Relaxed structures: RhCu4

Superlattices of RhCu4 and RhAl4 were built with (001) interfaces. Each has n planes of Cu and then n of Al, and n was varied. Each stands free: its atoms and lattice relaxed, so the two kinds of layer share one in-plane lattice. The two pure crystals are given unstrained, in the same structure.

RhCu4 (I4/m), relaxed in PBEsol (Quantum ESPRESSO):
{"group": "I4/m", "cell": {"a": 5.681, "c": 3.669}, "sites": [["Cu", "8h", 0.096, 0.6978, 0.5], ["Rh", "2a", 0, 0, 0]]}

RhCu4 (I4/m), relaxed in BEEF-vdW (VASP):
{"group": "I4/m", "cell": {"a": 5.831, "c": 3.764}, "sites": [["Cu", "8h", 0.0965, 0.6984, 0.5], ["Rh", "2a", 0, 0, 0]]}

RhAl2Cu2 (P4/m), 1 + 1 superlattice, relaxed in PBEsol (Quantum ESPRESSO):
{"group": "P4/m", "cell": {"a": 6.134, "c": 3.402}, "sites": [["Al", "4j", 0.1997, 0.3817, 0], ["Cu", "4k", 0.0962, 0.6915, 0.5], ["Rh", "1a", 0, 0, 0], ["Rh", "1d", 0.5, 0.5, 0.5]]}

RhAl2Cu2 (P4/m), 1 + 1 superlattice, relaxed in BEEF-vdW (VASP):
{"group": "P4/m", "cell": {"a": 6.242, "c": 3.452}, "sites": [["Al", "4j", 0.2006, 0.382, 0], ["Cu", "4k", 0.0963, 0.6905, 0.5], ["Rh", "1a", 0, 0, 0], ["Rh", "1d", 0.5, 0.5, 0.5]]}

RhAl2Cu2 (P4/n), 2 + 2 superlattice, relaxed in PBEsol (Quantum ESPRESSO):
{"group": "P4/n", "origin": 2, "cell": {"a": 6.036, "c": 7.152}, "sites": [["Al", "8g", 0.0593, 0.8704, 0.1491], ["Cu", "8g", 0.0394, 0.8402, 0.6131], ["Rh", "2c", 0.25, 0.25, 0.0805], ["Rh", "2c", 0.25, 0.25, 0.6547]]}

RhAl2Cu2 (P4/n), 2 + 2 superlattice, relaxed in BEEF-vdW (VASP):
{"group": "P4/n", "origin": 2, "cell": {"a": 6.125, "c": 7.307}, "sites": [["Al", "8g", 0.0594, 0.8684, 0.1457], ["Cu", "8g", 0.0399, 0.8402, 0.6156], ["Rh", "2c", 0.25, 0.25, 0.079], ["Rh", "2c", 0.25, 0.25, 0.6577]]}

RhAl4 (I4/m), relaxed in r2SCAN (VASP):
{"group": "I4/m", "cell": {"a": 6.155, "c": 3.843}, "sites": [["Al", "8h", 0.1055, 0.7003, 0.5], ["Rh", "2a", 0, 0, 0]]}

RhAl4 (I4/m), relaxed in BEEF-vdW (VASP):
{"group": "I4/m", "cell": {"a": 6.217, "c": 3.873}, "sites": [["Al", "8h", 0.1053, 0.6999, 0.5], ["Rh", "2a", 0, 0, 0]]}
